Crystal record: In6TeS2Se3 (P3m1)

The starting structure is that of InSe (R3m), with 1/3 of the Se replaced by S and 1/6 of the Se replaced by Te in one ordered arrangement.

How was it computed?
The geometry is from r2SCAN+D3(BJ) (our DFT code, 500 eV cutoff) under symmetry constraints. Values from rVV10 (our DFT code) and the machine-learned potential PET-OMat-S+D3(BJ) follow a separate relaxation.

Computing times, on virtual CPUs of a shared Intel Xeon server
Method | k-points | One run
r2SCAN+D3(BJ) (our DFT code) | 8×8×1 | 4.2 min on 1 CPU
r2SCAN+D3(BJ) (VASP) | 8×8×1 | not given
rVV10 (our DFT code) | 8×8×1 | 96 s on 2 CPUs
r2SCAN+D4 (our DFT code) | 8×8×1 | 2.3 min on 1 CPU
HSE06+D3(BJ) (our DFT code) | 3×3×1 | 4.8 min on 1 CPU
DD-RSH-CAM (our DFT code) | 4×4×1 | 3.9 min on 2 CPUs
HSE06+D3(BJ) (VASP) | 3×3×1 | not given
PET-OMat-S+D3(BJ) | n/a | under 1 s on 1 CPU
One run is the wall time to compute the 12-atom cell from scratch, at fixed geometry with those k-points, plus any analysis of its bands, orbitals and charges, which differs between methods. One run of DD-RSH-CAM (our DFT code) leaves out the run for its permittivity. Semilocal runs correct the energies, forces and stresses of HSE06+D3(BJ) (our DFT code) and HSE06+D3(BJ) (VASP) for a coarse k-mesh, and a single run's time leaves them out.

The formation energy's elemental references include the S8 molecule.

Where are the atoms?
The crystal is trigonal, P3m1 (No. 156), with a = 4.026 Å, c = 25.129 Å. Its sites are S 1a (0, 0, 0.6179), 1b (1/3, 2/3, 0.5018); Se 1a (0, 0, 0.8216), 1c (2/3, 1/3, 0.9457), 1c (2/3, 1/3, 0.1570); In 1a (0, 0, 0.1067), 1a (0, 0, 0.9958), 1c (2/3, 1/3, 0.4591), 1c (2/3, 1/3, 0.3485), 1b (1/3, 2/3, 0.7713), 1b (1/3, 2/3, 0.6602); Te 1b (1/3, 2/3, 0.2876).

What is known of its stability?
At 0 K, rVV10 finds no imaginary vibration at the zone centre.

What does the calculation predict?
Method | Formation energy (eV/atom) | Bulk modulus (GPa) | Shear modulus (GPa)
r2SCAN+D3(BJ) | −0.641 | n/a | n/a
rVV10 | −0.478 | 29 | 14
PET-OMat-S+D3(BJ) | −0.474 | 28 | 15